Relaxed structures: Pd2Ga

Films of Pd2Ga with (001) faces were cut to different thicknesses. Each has the bulk's composition, and bare surfaces. The in-plane lattice was held at the bulk's, and all atoms relaxed.

Pd2Ga (Pnma), relaxed in PBEsol (GPAW):
{"group": "Pnma", "cell": {"a": 5.468, "b": 4.048, "c": 7.777}, "sites": [["Ga", "4c", 0.2014, 0.75, 0.3935], ["Pd", "4c", 0.0421, 0.75, 0.7108], ["Pd", "4c", 0.1651, 0.75, 0.0667]]}

The (001) surface of Pd2Ga (Pnma), 3.9 Å film, relaxed in PBEsol (GPAW):
6
Lattice="5.4677 0 0 0 4.0483 0 0 0 15.8519" pbc="T T F"
Pd 1.068 3.036 6.556
Ga 3.769 3.036 6.866
Pd 5.138 1.012 7.9
Pd 2.405 1.012 7.952
Ga 1.035 3.036 8.986
Pd 3.802 3.036 9.295

The (001) surface of Pd2Ga (Pnma), 7.8 Å film, relaxed in PBEsol (GPAW):
12
Lattice="5.4677 0 0 0 4.0483 0 0 0 19.7404" pbc="T T F"
Pd 0.956 3.036 6.655
Ga 3.87 3.036 6.859
Pd 2.535 1.012 7.635
Pd 5.207 1.012 8.098
Ga 1.035 3.036 9.096
Pd 3.638 3.036 9.398
Pd 1.83 1.012 10.342
Ga 4.432 1.012 10.645
Pd 0.26 3.036 11.642
Pd 2.933 3.036 12.105
Ga 1.597 1.012 12.881
Pd 4.511 1.012 13.086

The (001) surface of Pd2Ga (Pnma), 11.7 Å film, relaxed in PBEsol (GPAW):
18
Lattice="5.4677 0 0 0 4.0483 0 0 0 23.6289" pbc="T T F"
Pd 0.922 3.036 6.628
Ga 3.846 3.036 6.863
Pd 2.503 1.012 7.651
Pd 5.196 1.012 8.117
Ga 1.068 3.036 9.058
Pd 3.632 3.036 9.384
Pd 1.842 1.012 10.396
Ga 4.399 1.012 10.667
Pd 0.236 3.036 11.505
Pd 2.97 3.036 12.123
Ga 1.665 1.012 12.961
Pd 4.576 1.012 13.233
Pd 0.898 3.036 14.245
Ga 3.802 3.036 14.571
Pd 2.463 1.012 15.512
Pd 5.237 1.012 15.977
Ga 1.112 3.036 16.766
Pd 3.656 3.036 17.001

The (001) surface of Pd2Ga (Pnma), 15.6 Å film, relaxed in PBEsol (GPAW):
24
Lattice="5.4677 0 0 0 4.0483 0 0 0 27.5174" pbc="T T F"
Pd 0.938 3.036 6.625
Ga 3.86 3.036 6.857
Pd 2.522 1.012 7.641
Pd 5.211 1.012 8.107
Ga 1.082 3.036 9.057
Pd 3.654 3.036 9.388
Pd 1.853 1.012 10.377
Ga 4.407 1.012 10.671
Pd 0.249 3.036 11.515
Pd 2.965 3.036 12.134
Ga 1.635 1.012 12.927
Pd 4.574 1.012 13.222
Pd 0.894 3.036 14.295
Ga 3.833 3.036 14.59
Pd 2.503 1.012 15.384
Pd 5.218 1.012 16.002
Ga 1.061 3.036 16.846
Pd 3.615 3.036 17.14
Pd 1.813 1.012 18.129
Ga 4.386 1.012 18.46
Pd 0.257 3.036 19.41
Pd 2.946 3.036 19.876
Ga 1.607 1.012 20.66
Pd 4.53 1.012 20.892
